Computed properties of Hf2Ti3Mn (R-3m)

This crystal was modelled from Hf2Cr3Mn (R-3m) by replacing Cr by Ti.

Our DFT code relaxed the cell in r2SCAN, with our DFT code's soft PAW datasets, plane waves to 500 eV, Gaussian smearing of 0.1 eV. A copy was also relaxed with the hybrid HSE06 (our DFT code), PBEsol (our DFT code) and the machine-learned potential MACE-MPA-0.

Computing times, on virtual CPUs of a shared AMD EPYC server
Method | k-points | One run
r2SCAN (our DFT code) | 9×9×9 | 54 s on 1 CPU
PBEsol (our DFT code) | 9×9×9 | 36 s on 1 CPU
SCAN (VASP) | 9×9×9 | not given
HSE06 (our DFT code) | 7×7×7 | 41 s on 6 CPUs
MACE-MPA-0 | n/a | under 1 s on 1 CPU
One run is the wall time to compute the 6-atom cell from scratch, at fixed geometry with those k-points, plus any analysis of its bands, orbitals and charges, which differs between methods.

A machine-learned potential finds that this structure, once disturbed, distorts and gains at least 9 meV per atom. The properties listed below are for a state with no moment on Mn. The formation energy's elemental references include antiferromagnetic fcc Mn. HSE06 tends to make a metal's bands too wide and its moments too large, so a GGA is often nearer to measurement. The density of states is a broadened average over interpolated bands, and can be 20% or more from the value at the Fermi level itself.

Trigonal, R-3m (No. 166, hexagonal axes), with a = 5.618 Å, c = 11.428 Å
Ti 9d (0, 1/2, 1/2)
Mn 3a (0, 0, 0)
Hf 6c (0, 0, 0.3761)

Property | r2SCAN | HSE06 | PBEsol | MACE-MPA-0
Formation energy (eV/atom) | 0.048 | 0.300 | −0.054 | −0.072
Volume per atom (Å³) | 17.35 | 17.37 | 16.81 | 17.32
Bulk modulus (GPa) | n/a | 130 | 133 | 143
Density of states at E_F (states/eV per atom) | 1.21 | 0.87 | 1.32 | n/a
Shear modulus (GPa) | n/a | 54 | 44 | 49
Debye temperature from elasticity (K) | n/a | 318 | 288 | 305
Highest phonon at Γ (cm⁻¹) | 262 | n/a | 288 | 262

It has no band gap in r2SCAN, and the states at the Fermi level are mainly Ti d and Hf d. It has none in HSE06 either.

At 0 K, r2SCAN finds no imaginary vibration at the zone centre, though MACE-MPA-0 finds it unstable, with imaginary vibration in a supercell of 48 atoms (down to 27i cm⁻¹). In r2SCAN it is unstable against its elements.